Relaxed structures: Sc6SbS4

In Sc6SbS4, one Sb atom in 4 was replaced by Pb or Bi. All runs used one cell of 44 atoms, in which the atoms and the lattice relaxed.

Sc6SbS4 (P21/m), relaxed in r2SCAN:
{"group": "P2_1/m", "cell": {"a": 3.766, "b": 18.68, "c": 6.342, "beta": 107.25}, "sites": [["S", "4f", 0.091, 0.1227, 0.1818], ["S", "4f", 0.3612, 0.0405, 0.7223], ["Sb", "2e", 0.1683, 0.75, 0.3368], ["Sc", "2a", 0, 0, 0], ["Sc", "2e", 0.1515, 0.25, 0.3027], ["Sc", "4f", 0.2735, 0.5862, 0.547], ["Sc", "4f", 0.4586, 0.1599, 0.9172]]}

Sc6SbS4 (P21/m), relaxed in PBEsol:
{"group": "P2_1/m", "cell": {"a": 3.733, "b": 18.482, "c": 6.247, "beta": 107.36}, "sites": [["S", "4f", 0.0915, 0.1229, 0.1827], ["S", "4f", 0.361, 0.04, 0.7219], ["Sb", "2e", 0.1659, 0.75, 0.332], ["Sc", "2a", 0, 0, 0], ["Sc", "2e", 0.1528, 0.25, 0.3053], ["Sc", "4f", 0.2737, 0.5862, 0.5473], ["Sc", "4f", 0.4592, 0.1585, 0.9183]]}

Pb substituting for Sb in Sc6SbS4 (P21/m), 1 in 4, relaxed in r2SCAN:
{"group": "Cm", "cell": {"a": 7.559, "b": 37.355, "c": 6.349, "beta": 107.34}, "sites": [["Pb", "2a", 0.4576, 0, 0.3346], ["S", "4b", 0.0558, 0.3542, 0.7239], ["S", "4b", 0.056, 0.1457, 0.7233], ["S", "4b", 0.1939, 0.1046, 0.2754], ["S", "4b", 0.1939, 0.3954, 0.2759], ["S", "4b", 0.3284, 0.4361, 0.814], ["S", "4b", 0.3293, 0.0641, 0.8161], ["S", "4b", 0.4211, 0.1865, 0.1843], ["S", "4b", 0.4211, 0.3136, 0.1848], ["Sb", "2a", 0.4598, 0.5, 0.3347], ["Sb", "4b", 0.2914, 0.25, 0.666], ["Sc", "2a", 0.2974, 0, 0.7025], ["Sc", "2a", 0.3016, 0.5, 0.6936], ["Sc", "4b", 0.0116, 0.4167, 0.5473], ["Sc", "4b", 0.0119, 0.083, 0.5466], ["Sc", "4b", 0.1049, 0.205, 0.92], ["Sc", "4b", 0.1052, 0.295, 0.9202], ["Sc", "4b", 0.1426, 0.0451, 0.0784], ["Sc", "4b", 0.1467, 0.4549, 0.0787], ["Sc", "4b", 0.2376, 0.3326, 0.4534], ["Sc", "4b", 0.2391, 0.1675, 0.4533], ["Sc", "4b", 0.3744, 0.3747, 0.9992], ["Sc", "4b", 0.3756, 0.1253, 0.0007], ["Sc", "4b", 0.4513, 0.25, 0.3055]]}

Pb substituting for Sb in Sc6SbS4 (P21/m), 1 in 4, relaxed in PBEsol:
{"group": "Cm", "cell": {"a": 7.49, "b": 36.965, "c": 6.256, "beta": 107.43}, "sites": [["Pb", "2a", 0.2931, 0, 0.6691], ["S", "4b", 0.0558, 0.1049, 0.7237], ["S", "4b", 0.0561, 0.395, 0.7242], ["S", "4b", 0.1941, 0.3546, 0.2771], ["S", "4b", 0.1943, 0.1456, 0.2764], ["S", "4b", 0.3287, 0.3135, 0.8143], ["S", "4b", 0.3287, 0.1866, 0.8146], ["S", "4b", 0.4209, 0.064, 0.1849], ["S", "4b", 0.4221, 0.4361, 0.1874], ["Sb", "2a", 0.2918, 0.5, 0.6715], ["Sb", "4b", 0.4573, 0.25, 0.3291], ["Sc", "2a", 0.447, 0.5, 0.3078], ["Sc", "2a", 0.4548, 0, 0.2998], ["Sc", "4b", 0.0111, 0.3323, 0.5466], ["Sc", "4b", 0.0121, 0.1676, 0.5466], ["Sc", "4b", 0.1037, 0.0459, 0.9227], ["Sc", "4b", 0.1077, 0.4541, 0.9231], ["Sc", "4b", 0.1445, 0.2044, 0.0782], ["Sc", "4b", 0.1448, 0.2957, 0.0787], ["Sc", "4b", 0.2379, 0.4172, 0.4536], ["Sc", "4b", 0.2387, 0.0833, 0.4528], ["Sc", "4b", 0.298, 0.2501, 0.6917], ["Sc", "4b", 0.3745, 0.1253, 0.9994], ["Sc", "4b", 0.3756, 0.3747, 0.0009]]}

Bi substituting for Sb in Sc6SbS4 (P21/m), 1 in 4, relaxed in r2SCAN:
{"group": "Cm", "cell": {"a": 7.552, "b": 37.422, "c": 6.346, "beta": 107.33}, "sites": [["Bi", "2a", 0.2913, 0, 0.6631], ["S", "4b", 0.0556, 0.395, 0.7232], ["S", "4b", 0.0559, 0.1049, 0.723], ["S", "4b", 0.1942, 0.1459, 0.2766], ["S", "4b", 0.1944, 0.3545, 0.2777], ["S", "4b", 0.3293, 0.3135, 0.8172], ["S", "4b", 0.3295, 0.1865, 0.8176], ["S", "4b", 0.4201, 0.0639, 0.182], ["S", "4b", 0.4218, 0.436, 0.1855], ["Sb", "2a", 0.2908, 0.5, 0.6653], ["Sb", "4b", 0.459, 0.25, 0.3357], ["Sc", "2a", 0.4438, 0.5, 0.2987], ["Sc", "2a", 0.4548, 0, 0.2956], ["Sc", "4b", 0.0112, 0.3319, 0.5473], ["Sc", "4b", 0.0124, 0.1679, 0.5474], ["Sc", "4b", 0.1017, 0.0456, 0.9208], ["Sc", "4b", 0.1087, 0.4543, 0.9207], ["Sc", "4b", 0.1453, 0.2051, 0.0813], ["Sc", "4b", 0.1454, 0.295, 0.0818], ["Sc", "4b", 0.238, 0.4177, 0.4534], ["Sc", "4b", 0.2381, 0.0835, 0.451], ["Sc", "4b", 0.2991, 0.25, 0.6961], ["Sc", "4b", 0.3746, 0.1253, 0.0001], ["Sc", "4b", 0.3754, 0.3748, 0.0002]]}

Bi substituting for Sb in Sc6SbS4 (P21/m), 1 in 4, relaxed in PBEsol:
{"group": "Cm", "cell": {"a": 7.483, "b": 37.022, "c": 6.252, "beta": 107.43}, "sites": [["Bi", "2a", 0.2921, 0, 0.667], ["S", "4b", 0.0557, 0.1052, 0.7227], ["S", "4b", 0.0557, 0.3947, 0.723], ["S", "4b", 0.1943, 0.1456, 0.2771], ["S", "4b", 0.1944, 0.3547, 0.278], ["S", "4b", 0.3291, 0.3134, 0.8162], ["S", "4b", 0.3292, 0.1866, 0.8165], ["S", "4b", 0.4204, 0.0639, 0.1832], ["S", "4b", 0.4219, 0.436, 0.1867], ["Sb", "2a", 0.2922, 0.5, 0.6707], ["Sb", "4b", 0.4578, 0.25, 0.3308], ["Sc", "2a", 0.4439, 0.5, 0.3007], ["Sc", "2a", 0.4558, 0, 0.2984], ["Sc", "4b", 0.0115, 0.3319, 0.5473], ["Sc", "4b", 0.0122, 0.168, 0.5475], ["Sc", "4b", 0.1024, 0.0463, 0.922], ["Sc", "4b", 0.1085, 0.4536, 0.9218], ["Sc", "4b", 0.145, 0.2045, 0.0798], ["Sc", "4b", 0.1451, 0.2957, 0.0805], ["Sc", "4b", 0.2378, 0.4176, 0.4533], ["Sc", "4b", 0.2385, 0.0833, 0.4516], ["Sc", "4b", 0.2984, 0.25, 0.6931], ["Sc", "4b", 0.3748, 0.1253, 0.0001], ["Sc", "4b", 0.3753, 0.3747, 0.0004]]}
